Relaxed structures: ScHfAl4

One point defect at a time was put into ScHfAl4: Sc-on-Al antisite; Hf vacancy. The perfect cell has 48 atoms. Its lattice was held, and the atoms relaxed.

A neutral Sc-on-Al antisite in ScHfAl4 (F-43m), 48-atom cell, relaxed in r2SCAN:
{"group": "R3m", "cell": {"a": 10.585, "c": 25.927}, "sites": [["Al", "3a", 0, 0, 0.6877], ["Al", "9b", 0.0833, 0.1667, 0.6042], ["Al", "9b", 0.0843, 0.1686, 0.1026], ["Al", "9b", 0.1662, 0.0831, 0.771], ["Al", "9b", 0.1668, 0.3335, 0.521], ["Al", "9b", 0.1668, 0.3336, 0.0208], ["Al", "9b", 0.1675, 0.0838, 0.272], ["Al", "18c", 0.0005, 0.2492, 0.4369], ["Al", "18c", 0.0842, 0.4166, 0.6048], ["Hf", "3a", 0, 0, 0.3755], ["Hf", "3a", 0, 0, 0.8751], ["Hf", "9b", 0.001, 0.5005, 0.3749], ["Hf", "9b", 0.1689, 0.3378, 0.2078], ["Sc", "3a", 0, 0, 0.1873], ["Sc", "3a", 0, 0, 0.5001], ["Sc", "3a", 0, 0, 0.9994], ["Sc", "9b", 0.0042, 0.5021, 0.5003], ["Sc", "9b", 0.1671, 0.3343, 0.3336]]}

A neutral Sc-on-Al antisite in ScHfAl4 (F-43m), 48-atom cell, relaxed in PBEsol:
{"group": "R3m", "cell": {"a": 10.547, "c": 25.834}, "sites": [["Al", "3a", 0, 0, 0.6877], ["Al", "9b", 0.0834, 0.1667, 0.6042], ["Al", "9b", 0.0841, 0.1683, 0.1028], ["Al", "9b", 0.1663, 0.0831, 0.771], ["Al", "9b", 0.1668, 0.3335, 0.5209], ["Al", "9b", 0.1668, 0.3335, 0.0208], ["Al", "9b", 0.1674, 0.0837, 0.2719], ["Al", "18c", 0.0004, 0.2492, 0.4369], ["Al", "18c", 0.0842, 0.4166, 0.6048], ["Hf", "3a", 0, 0, 0.3756], ["Hf", "3a", 0, 0, 0.875], ["Hf", "9b", 0.001, 0.5005, 0.3749], ["Hf", "9b", 0.1687, 0.3375, 0.2077], ["Sc", "3a", 0, 0, 0.1874], ["Sc", "3a", 0, 0, 0.5002], ["Sc", "3a", 0, 0, 0.9994], ["Sc", "9b", 0.0041, 0.5021, 0.5003], ["Sc", "9b", 0.1671, 0.3343, 0.3337]]}

A neutral Hf vacancy in ScHfAl4 (F-43m), 48-atom cell, relaxed in r2SCAN:
{"group": "F-43m", "cell": {"a": 14.969}, "sites": [["Al", "16e", 0.0621, 0.0621, 0.9379], ["Al", "16e", 0.0624, 0.0624, 0.4376], ["Al", "48h", 0.0596, 0.1858, 0.8142], ["Al", "48h", 0.0623, 0.187, 0.313], ["Hf", "4c", 0.25, 0.25, 0.25], ["Hf", "24f", 0, 0, 0.2495], ["Sc", "16e", 0.1253, 0.1253, 0.1253], ["Sc", "16e", 0.1281, 0.1281, 0.6281]]}

A neutral Hf vacancy in ScHfAl4 (F-43m), 48-atom cell, relaxed in PBEsol:
{"group": "F-43m", "cell": {"a": 14.915}, "sites": [["Al", "16e", 0.0621, 0.0621, 0.9379], ["Al", "16e", 0.0624, 0.0624, 0.4376], ["Al", "48h", 0.0597, 0.1859, 0.8141], ["Al", "48h", 0.0622, 0.187, 0.313], ["Hf", "4c", 0.25, 0.25, 0.25], ["Hf", "24f", 0, 0, 0.2495], ["Sc", "16e", 0.1253, 0.1253, 0.1253], ["Sc", "16e", 0.128, 0.128, 0.628]]}
